Computed properties of Fe2GeC4 (Fd-3m)

This crystal was modelled from Fe2AlO4 (Fd-3m) by replacing Al by Ge, then replacing O by C.

PBEsol: plane-wave DFT (Quantum ESPRESSO), gave the structure

Computing times, on virtual CPUs of a shared server
Method | k-points | One run
PBEsol (Quantum ESPRESSO) | 7×7×7 | 92 s on 6 CPUs
One run is the wall time to compute the 14-atom cell from scratch, at fixed geometry with those k-points, plus any analysis of its bands, orbitals and charges, which differs between methods.

A machine-learned potential finds that this structure, once disturbed, distorts and gains at least 204 meV per atom. The density of states is a broadened average over interpolated bands, and can be 20% or more from the value at the Fermi level itself. The formation energy's elemental references include diamond-cubic C. Bulk Fe2GeC4 was computed with parallel spins. At its relaxed geometry under PBEsol, one antiparallel start ends about 115 meV per magnetic atom higher, and no other order was tried.

The crystal is cubic (Fd-3m). Its primitive cell in extended XYZ format, in Å:
14
Lattice="0 4.0766 4.0766 4.0766 0 4.0766 4.0766 4.0766 0" pbc="T T T"
C 5.176 7.054 5.176
C 5.015 5.015 3.138
C 3.138 5.015 5.015
C 3.138 3.138 3.138
C 7.054 5.176 5.176
C 7.054 7.054 7.054
C 5.176 5.176 7.054
C 5.015 3.138 5.015
Ge 2.038 2.038 2.038
Ge 0 0 0
Fe 3.057 5.096 3.057
Fe 3.057 3.057 5.096
Fe 5.096 3.057 3.057
Fe 5.096 5.096 5.096

In PBEsol it is unstable against its elements.

Formation energy (eV/atom): PBEsol gives 1.060
Spin moment per atom (μB): PBEsol gives 0.37
Volume per atom (Å³): PBEsol gives 9.68
Density of states within 0.4 eV of E_F (states/eV per atom): PBEsol gives 0.59

It has no band gap in PBEsol, and the states at the Fermi level are mainly C p and Fe d. Local-orbital PBE in the program CP2K has no result, as it didn't converge within the allowed steps.